Crystal record: Mo2Co3Al (P63/mmc)

This crystal was derived from Ti2Co3Al (Cmmm) by replacing Ti by Mo, then relaxing it anew from a structure of space group P63/mmc.

Method
r2SCAN: meta-GGA DFT (VASP), gave the structure
PBEsol: plane-wave DFT (VASP), relaxed for itself
PET-OMat-S: machine-learned potential, relaxed for itself

Computing times, on virtual CPUs of a shared Intel Xeon server
Method | k-points | One run
r2SCAN (VASP) | 8×8×5 | not given
r2SCAN (GPAW) | 8×8×5 | 3.6 min on 8 CPUs
PBEsol (VASP) | 8×8×5 | not given
PET-OMat-S | n/a | under 1 s on 1 CPU
One run is the wall time to compute the 12-atom cell from scratch, at fixed geometry with those k-points, plus any analysis of its bands, orbitals and charges, which differs between methods.

The properties listed below are for a state with no moment on Co. The density of states is a broadened average over interpolated bands, and can be 20% or more from the value at the Fermi level itself.

Structure
The crystal is hexagonal (P63/mmc). Its primitive cell in fractional coordinates:
a, b, c = 4.779, 4.779, 7.423 Å; α, β, γ = 90°, 90°, 120°
Al 0 0 0
Al 0 0 0.5
Mo 0.3333 0.6667 0.0738
Mo 0.6667 0.3333 0.9262
Mo 0.6667 0.3333 0.5738
Mo 0.3333 0.6667 0.4262
Co 0.8256 0.6511 0.25
Co 0.1744 0.3489 0.75
Co 0.1744 0.8256 0.75
Co 0.8256 0.1744 0.25
Co 0.3489 0.1744 0.25
Co 0.6511 0.8256 0.75

Properties
Property | Method and value
Formation energy (eV/atom) | r2SCAN gives −0.036, PBEsol gives −0.172, PET-OMat-S gives −0.175
Volume per atom (Å³) | r2SCAN gives 12.23, PBEsol gives 12.08, PET-OMat-S gives 12.43
Bulk modulus (GPa) | PET-OMat-S gives 219
Density of states within 0.4 eV of E_F (states/eV per atom) | r2SCAN gives 1.23, PBEsol gives 1.35

It has no band gap in r2SCAN, and the states at the Fermi level are mainly Co d and Mo d. The force field EAM disagrees on the volume per atom, giving 13.87 Å³.

Stability
At 0 K, PET-OMat-S finds no imaginary vibration in a supercell of 48 atoms. In r2SCAN another structure, of space group P4/mmm, lies 39 meV/atom lower.